Relaxed structures: Pd

In pure Pd, a fraction x of the Pd atoms was replaced by Ir. Every composition used one cell of 4 atoms, and the atoms and the lattice relaxed.

IrPd3 (Pm-3m), relaxed in PBE (Quantum ESPRESSO):
{"group": "Pm-3m", "cell": {"a": 3.918}, "sites": [["Ir", "1a", 0, 0, 0], ["Pd", "3c", 0, 0.5, 0.5]]}

IrPd (P4/mmm), relaxed in PBE (Quantum ESPRESSO):
{"group": "P4/mmm", "cell": {"a": 2.751, "c": 3.913}, "sites": [["Ir", "1a", 0, 0, 0], ["Pd", "1d", 0.5, 0.5, 0.5]]}

Ir3Pd (Pm-3m), relaxed in PBE (Quantum ESPRESSO):
{"group": "Pm-3m", "cell": {"a": 3.885}, "sites": [["Ir", "3d", 0, 0, 0.5], ["Pd", "1b", 0.5, 0.5, 0.5]]}
